Relaxed structures: WTiO4

A uniaxial stress strained WTiO4 along [001]. Positive strain is tensile. Indices refer to the conventional cell of the ordered crystal (Cmmm). On the tetragonal axes of the simpler crystal in which Ti and W aren't told apart, [001] is of the type <001>. The atoms and the rest of the lattice relaxed, so that the only stress is the imposed one.

WTiO4 (Cmmm), -2.4% uniaxial strain along [001], relaxed in PBE (VASP):
{"group": "Cmmm", "cell": {"a": 6.732, "b": 6.976, "c": 2.806}, "sites": [["O", "4h", 0.2071, 0.5, 0.5], ["O", "4i", 0, 0.21, 0], ["Ti", "2b", 0, 0.5, 0], ["W", "2d", 0, 0, 0.5]]}

WTiO4 (Cmmm), -1.2% uniaxial strain along [001], relaxed in PBE (VASP):
{"group": "Cmmm", "cell": {"a": 6.709, "b": 6.952, "c": 2.84}, "sites": [["O", "4h", 0.206, 0.5, 0.5], ["O", "4i", 0, 0.209, 0], ["Ti", "2b", 0, 0.5, 0], ["W", "2d", 0, 0, 0.5]]}

WTiO4 (Cmmm), +1.2% uniaxial strain along [001], relaxed in PBE (VASP):
{"group": "Cmmm", "cell": {"a": 6.663, "b": 6.899, "c": 2.909}, "sites": [["O", "4h", 0.204, 0.5, 0.5], ["O", "4i", 0, 0.207, 0], ["Ti", "2b", 0, 0.5, 0], ["W", "2d", 0, 0, 0.5]]}

WTiO4 (Cmmm), +2.4% uniaxial strain along [001], relaxed in PBE (VASP):
{"group": "Cmmm", "cell": {"a": 6.641, "b": 6.87, "c": 2.944}, "sites": [["O", "4h", 0.203, 0.5, 0.5], ["O", "4i", 0, 0.2059, 0], ["Ti", "2b", 0, 0.5, 0], ["W", "2d", 0, 0, 0.5]]}

WTiO4 (Cmmm), +2.4% uniaxial strain along [001], other dimensions held, relaxed in PBE (VASP):
{"group": "Cmmm", "cell": {"a": 6.686, "b": 6.926, "c": 2.944}, "sites": [["O", "4h", 0.2035, 0.5, 0.5], ["O", "4i", 0, 0.2053, 0], ["Ti", "2b", 0, 0.5, 0], ["W", "2d", 0, 0, 0.5]]}
